Relaxed structures: B6As5Sb

In B6As5Sb, one B atom in 24 (site 6 of 6) was replaced by Al, Si or Ga. All runs used one cell of 48 atoms, in which the atoms and the lattice relaxed.

B6As5Sb (Pm), relaxed in PBEsol:
{"group": "Pm", "cell": {"a": 5.941, "b": 3.425, "c": 8.395, "beta": 90.03}, "sites": [["As", "1a", 0.336, 0, 0.326], ["As", "1a", 0.6677, 0, 0.6686], ["As", "1a", 0.9964, 0, 0.0058], ["As", "1b", 0.5035, 0.5, 0.9993], ["As", "1b", 0.8312, 0.5, 0.3327], ["B", "1a", 0.3356, 0, 0.0789], ["B", "1a", 0.6673, 0, 0.4178], ["B", "1a", 0.9834, 0, 0.7612], ["B", "1b", 0.1668, 0.5, 0.4015], ["B", "1b", 0.5153, 0.5, 0.754], ["B", "1b", 0.8307, 0.5, 0.0873], ["Sb", "1b", 0.166, 0.5, 0.6669]]}

Al substituting for B (site 6 of 6) in B6As5Sb (Pm), 1 in 24, relaxed in r2SCAN:
48
Lattice="6.0126 6.9342 -0.0019 6.0126 -6.9342 -0.0019 -6.01 0 -8.4926" pbc="T T T"
As -0.102 -0.183 -8.467
As -3.032 1.734 -8.483
As -0.102 3.65 -8.467
As 3.197 1.734 -8.429
B 0.104 -3.467 -6.463
B 6.117 -0.001 -6.465
B 2.919 -5.201 -6.411
B 2.923 -1.715 -6.425
B 0.073 -0.035 -6.412
B 2.946 1.734 -6.377
B 0.073 3.502 -6.412
B 2.923 5.182 -6.425
As 2.014 -3.443 -5.715
As -3.999 -0.024 -5.713
As 1.994 0 -5.685
Sb -0.998 1.734 -5.672
Sb 5.02 1.734 -5.657
As 1.994 3.467 -5.685
Sb -1.008 -1.761 -5.632
Sb 5.004 -1.707 -5.634
B 2.022 -3.441 -3.609
B 8.034 -0.026 -3.61
B 2 -0.001 -3.548
B 2 3.468 -3.548
B 5.02 -5.201 -3.426
B 5.006 -1.721 -3.398
B 4.999 1.734 -3.434
B 5.006 5.188 -3.398
As 7.053 1.734 -3.042
As 4.006 -3.469 -2.779
As 1.012 -1.738 -2.825
As 7.024 -1.729 -2.827
As 3.992 0 -2.756
As 10.019 0.002 -2.78
As 1.017 1.734 -2.826
As 3.992 3.467 -2.756
B 4.057 -3.453 -0.678
B 7.022 -1.765 -0.738
B 1.009 -1.702 -0.736
B 3.932 -0.04 -0.66
B 10.07 -0.014 -0.68
B 1.023 1.734 -0.741
Al 7.016 1.734 -0.727
B 3.932 3.507 -0.66
As 6.071 -3.476 -0.054
As 0.059 0.009 -0.052
As 2.961 -1.769 -0.003
As 8.973 -1.698 -0.005

Al substituting for B (site 6 of 6) in B6As5Sb (Pm), 1 in 24, relaxed in PBEsol:
48
Lattice="5.9893 6.9071 -0.0021 5.9893 -6.9071 -0.0021 -5.9864 0 -8.4595" pbc="T T T"
As -0.11 -0.191 -8.433
As -3.021 1.727 -8.449
As 3.196 1.727 -8.393
As -0.11 3.645 -8.433
B 2.905 -5.18 -6.385
B 0.105 -3.453 -6.441
B 2.911 -1.707 -6.401
B 0.074 -0.036 -6.388
B 6.094 -0.001 -6.443
B 2.932 1.727 -6.35
B 0.074 3.489 -6.388
B 2.911 5.16 -6.401
As 2.008 -3.428 -5.693
As -3.981 -0.026 -5.691
As 1.988 0.001 -5.661
Sb -0.995 1.727 -5.65
As 1.988 3.453 -5.661
Sb -1.006 -1.755 -5.606
Sb 4.983 -1.698 -5.608
Sb 5 1.727 -5.632
B 2.017 -3.425 -3.596
B 8.007 -0.029 -3.598
B 1.994 -0.001 -3.535
B 1.994 3.454 -3.535
B 5 -5.18 -3.412
B 4.987 -1.713 -3.38
B 4.98 1.727 -3.415
B 4.987 5.167 -3.38
As 7.029 1.727 -3.041
As 3.99 -3.456 -2.768
As 1.01 -1.731 -2.816
As 6.999 -1.722 -2.819
As 9.979 0.002 -2.77
As 1.015 1.727 -2.817
As 3.975 0.001 -2.743
As 3.975 3.453 -2.743
B 4.044 -3.438 -0.676
B 6.996 -1.757 -0.739
B 1.007 -1.697 -0.737
B 3.911 -0.039 -0.656
B 10.033 -0.016 -0.678
B 1.019 1.727 -0.741
Al 6.989 1.727 -0.723
B 3.911 3.492 -0.656
As 6.049 -3.463 -0.057
As 0.06 0.009 -0.055
As 2.948 -1.766 -0.004
As 8.937 -1.688 -0.007

Al substituting for B (site 6 of 6) in B6As5Sb (Pm), 1 in 24, relaxed in HSE06:
48
Lattice="5.9946 6.914 -0.0023 5.9946 -6.914 -0.0023 -5.9913 0 -8.4661" pbc="T T T"
As -3.022 1.729 -8.457
As -0.105 -0.187 -8.439
As 3.194 1.729 -8.402
As -0.105 3.644 -8.439
B 2.91 -5.186 -6.39
B 0.103 -3.456 -6.442
B 2.916 -1.71 -6.405
B 0.072 -0.035 -6.391
B 6.098 -0.001 -6.445
B 2.937 1.729 -6.356
B 0.072 3.492 -6.391
B 2.916 5.167 -6.405
As 2.009 -3.432 -5.697
As -3.986 -0.025 -5.695
As 1.989 0 -5.667
Sb -0.995 1.729 -5.655
As 1.989 3.457 -5.667
Sb -1.005 -1.756 -5.614
Sb 4.989 -1.701 -5.616
Sb 5.005 1.729 -5.64
B 2.018 -3.429 -3.598
B 8.012 -0.028 -3.6
B 1.995 -0.001 -3.537
B 1.995 3.458 -3.537
B 5.004 -5.186 -3.417
B 4.991 -1.715 -3.388
B 4.984 1.729 -3.424
B 4.991 5.172 -3.388
As 7.032 1.729 -3.039
As 3.994 -3.459 -2.771
As 1.009 -1.733 -2.818
As 7.004 -1.724 -2.82
As 9.989 0.002 -2.774
As 1.014 1.729 -2.818
As 3.98 0 -2.748
As 3.98 3.457 -2.748
B 4.046 -3.442 -0.677
B 7.001 -1.76 -0.737
B 1.007 -1.697 -0.735
B 3.918 -0.039 -0.659
B 10.041 -0.015 -0.679
B 1.019 1.729 -0.739
Al 6.995 1.729 -0.725
B 3.918 3.496 -0.659
As 6.053 -3.466 -0.054
As 0.058 0.009 -0.052
As 2.952 -1.765 -0.004
As 8.946 -1.692 -0.006

Si substituting for B (site 6 of 6) in B6As5Sb (Pm), 1 in 24, relaxed in r2SCAN:
48
Lattice="5.9993 6.9156 0.0066 5.9993 -6.9156 0.0066 -6.0086 0 -8.4935" pbc="T T T"
As -3.045 -1.75 -8.486
As 2.954 -1.707 -8.479
As -0.092 -0.161 -8.464
As -3.038 1.729 -8.48
As -0.092 3.619 -8.464
As 3.155 1.729 -8.411
B 0.095 -3.455 -6.459
B 6.094 -0.003 -6.452
B 2.903 -5.187 -6.402
B 2.907 -1.717 -6.408
B 0.076 -0.019 -6.413
B 2.916 1.729 -6.362
B 0.076 3.477 -6.413
B 2.907 5.175 -6.408
As 1.995 -3.442 -5.7
As -4.005 -0.015 -5.706
As 1.983 -0.003 -5.671
Sb -1.009 1.729 -5.661
Sb 5.004 1.729 -5.653
As 1.983 3.461 -5.671
Sb -1.013 -1.749 -5.637
Sb 4.987 -1.709 -5.63
B 2.011 -3.427 -3.585
B 8.011 -0.031 -3.579
B 1.99 0.001 -3.541
B 1.99 3.457 -3.541
B 5.003 -5.187 -3.409
B 4.994 -1.722 -3.392
B 4.971 1.729 -3.419
B 4.994 5.18 -3.392
As 7.013 1.729 -3.013
As 3.99 -3.46 -2.768
As 1.005 -1.728 -2.823
As 7.004 -1.729 -2.817
As 3.976 -0.003 -2.755
As 9.989 0.003 -2.761
As 1.009 1.729 -2.822
As 3.976 3.461 -2.755
B 4.031 -3.436 -0.676
B 7.019 -1.759 -0.739
B 1.019 -1.699 -0.746
B 3.934 -0.02 -0.667
B 10.03 -0.021 -0.669
B 1.021 1.729 -0.744
Si 7.011 1.729 -0.73
B 3.934 3.478 -0.667
As 6.046 -3.467 -0.04
As 0.047 0.009 -0.047

Si substituting for B (site 6 of 6) in B6As5Sb (Pm), 1 in 24, relaxed in PBEsol:
48
Lattice="5.9749 6.8934 0.0051 5.9749 -6.8934 0.0051 -5.9822 0 -8.4574" pbc="T T T"
As -3.032 -1.747 -8.451
As 2.943 -1.699 -8.446
As -0.096 -0.17 -8.43
As -3.023 1.723 -8.444
As 3.155 1.723 -8.375
As -0.096 3.617 -8.43
B 2.89 -5.17 -6.375
B 0.097 -3.443 -6.435
B 2.895 -1.711 -6.383
B 0.078 -0.02 -6.388
B 6.072 -0.003 -6.43
B 0.078 3.467 -6.388
B 2.895 5.157 -6.383
B 2.903 1.723 -6.335
As 1.991 -3.43 -5.676
As -3.984 -0.016 -5.681
Sb -1.009 -1.744 -5.61
Sb 4.966 -1.702 -5.605
As 1.978 -0.003 -5.646
Sb -1.004 1.723 -5.638
Sb 4.985 1.723 -5.629
As 1.978 3.45 -5.646
B 2.006 -3.415 -3.572
B 7.981 -0.032 -3.567
B 1.984 0.001 -3.528
B 1.984 3.446 -3.528
B 4.983 -5.17 -3.395
B 4.973 -1.717 -3.375
B 4.951 1.723 -3.401
B 4.973 5.163 -3.375
As 6.989 1.723 -3.013
As 3.973 -3.45 -2.758
As 1.003 -1.723 -2.814
As 6.978 -1.724 -2.809
As 9.948 0.003 -2.753
As 1.008 1.723 -2.813
As 3.96 -0.003 -2.744
As 3.96 3.45 -2.744
B 4.015 -3.425 -0.673
B 6.99 -1.753 -0.739
B 1.016 -1.694 -0.744
B 3.915 -0.02 -0.663
B 9.99 -0.022 -0.668
B 1.018 1.723 -0.743
Si 6.981 1.723 -0.728
B 3.915 3.467 -0.663
As 6.023 -3.457 -0.045
As 0.048 0.01 -0.05

Ga substituting for B (site 6 of 6) in B6As5Sb (Pm), 1 in 24, relaxed in r2SCAN:
48
Lattice="6.0085 6.9299 -0.0006 6.0085 -6.9299 -0.0006 -6.0077 0 -8.4912" pbc="T T T"
As -0.096 -0.175 -8.465
As -3.029 1.732 -8.481
As -0.096 3.64 -8.465
As 3.185 1.732 -8.425
B 0.103 -3.464 -6.461
B 6.111 -0.001 -6.462
B 2.916 -5.197 -6.408
B 2.92 -1.715 -6.421
B 0.073 -0.034 -6.413
B 2.941 1.732 -6.377
B 0.073 3.499 -6.413
B 2.92 5.18 -6.421
As 2.01 -3.442 -5.712
As -3.998 -0.023 -5.711
As 1.991 0 -5.683
Sb -0.998 1.732 -5.671
Sb 5.015 1.732 -5.658
As 1.991 3.465 -5.683
Sb -1.009 -1.758 -5.631
Sb 5 -1.707 -5.632
B 2.016 -3.442 -3.604
B 8.025 -0.023 -3.604
B 1.998 -0.001 -3.546
B 1.998 3.466 -3.546
B 5.015 -5.197 -3.424
B 5.001 -1.721 -3.396
B 4.994 1.732 -3.435
B 5.001 5.186 -3.396
As 7.039 1.732 -3.037
As 4 -3.469 -2.776
As 1.01 -1.737 -2.823
As 7.018 -1.728 -2.824
As 3.989 0 -2.755
As 10.009 0.004 -2.776
As 1.016 1.732 -2.824
As 3.989 3.465 -2.755
B 4.051 -3.454 -0.676
B 7.017 -1.761 -0.736
B 1.009 -1.704 -0.736
B 3.936 -0.037 -0.659
B 10.059 -0.011 -0.676
B 1.024 1.732 -0.741
Ga 7.015 1.732 -0.731
B 3.936 3.502 -0.659
As 6.066 -3.474 -0.052
As 0.057 0.009 -0.051
As 2.961 -1.767 -0.002
As 8.969 -1.698 -0.003

Ga substituting for B (site 6 of 6) in B6As5Sb (Pm), 1 in 24, relaxed in PBEsol:
48
Lattice="5.9852 6.9029 -0.0007 5.9852 -6.9029 -0.0007 -5.9842 0 -8.4586" pbc="T T T"
As -0.102 -0.181 -8.432
As -3.018 1.726 -8.448
As 3.182 1.726 -8.389
As -0.102 3.633 -8.432
B 2.902 -5.177 -6.382
B 0.104 -3.45 -6.439
B 2.908 -1.707 -6.397
B 0.074 -0.035 -6.389
B 6.089 -0.001 -6.44
B 2.927 1.726 -6.35
B 0.074 3.486 -6.389
B 2.908 5.158 -6.397
As 2.004 -3.427 -5.689
As -3.981 -0.024 -5.689
As 1.985 0 -5.659
As 1.985 3.451 -5.659
Sb -1.006 -1.753 -5.606
Sb 4.979 -1.698 -5.607
Sb -0.996 1.726 -5.649
Sb 4.995 1.726 -5.634
B 2.011 -3.426 -3.591
B 7.996 -0.025 -3.592
B 1.992 -0.001 -3.533
B 1.992 3.453 -3.533
B 4.995 -5.177 -3.41
B 4.981 -1.714 -3.378
B 4.974 1.726 -3.417
B 4.981 5.165 -3.378
As 7.014 1.726 -3.034
As 3.984 -3.455 -2.765
As 1.007 -1.731 -2.814
As 6.993 -1.721 -2.815
As 9.969 0.004 -2.766
As 1.013 1.726 -2.816
As 3.972 0.001 -2.743
As 3.972 3.451 -2.743
B 4.037 -3.439 -0.674
B 6.991 -1.753 -0.736
B 1.006 -1.698 -0.736
B 3.916 -0.036 -0.656
B 10.022 -0.013 -0.674
B 1.02 1.726 -0.74
Ga 6.988 1.726 -0.728
B 3.916 3.488 -0.656
As 6.044 -3.46 -0.055
As 0.058 0.009 -0.054
As 2.948 -1.763 -0.003
As 8.934 -1.689 -0.004

Ga substituting for B (site 6 of 6) in B6As5Sb (Pm), 1 in 24, relaxed in HSE06:
48
Lattice="5.9913 6.9107 -0.0011 5.9913 -6.9107 -0.0011 -5.9898 0 -8.4659" pbc="T T T"
As -3.02 1.728 -8.456
As -0.1 -0.181 -8.438
As 3.184 1.728 -8.398
As -0.1 3.636 -8.438
B 2.908 -5.183 -6.389
B 0.102 -3.454 -6.442
B 2.913 -1.71 -6.402
B 0.072 -0.035 -6.392
B 6.093 -0.001 -6.443
B 2.933 1.728 -6.356
B 0.072 3.49 -6.392
B 2.913 5.165 -6.402
As 2.006 -3.432 -5.695
As -3.985 -0.023 -5.694
As 1.987 0 -5.665
Sb -0.996 1.728 -5.655
As 1.987 3.455 -5.665
Sb -1.006 -1.754 -5.613
Sb 4.986 -1.701 -5.614
Sb 5.001 1.728 -5.641
B 2.013 -3.431 -3.594
B 8.004 -0.025 -3.595
B 1.994 -0.001 -3.536
B 1.994 3.456 -3.536
B 5 -5.183 -3.415
B 4.987 -1.716 -3.386
B 4.979 1.728 -3.426
B 4.987 5.171 -3.386
As 7.02 1.728 -3.036
As 3.989 -3.459 -2.769
As 1.007 -1.733 -2.816
As 6.999 -1.723 -2.817
As 9.98 0.004 -2.77
As 1.013 1.728 -2.817
As 3.978 0 -2.748
As 3.978 3.455 -2.748
B 4.041 -3.443 -0.675
B 6.997 -1.757 -0.735
B 1.006 -1.699 -0.734
B 3.922 -0.037 -0.658
B 10.032 -0.012 -0.676
B 1.02 1.728 -0.739
Ga 6.994 1.728 -0.728
B 3.922 3.493 -0.658
As 6.049 -3.464 -0.052
As 0.057 0.009 -0.051
As 2.952 -1.763 -0.003
As 8.943 -1.692 -0.004
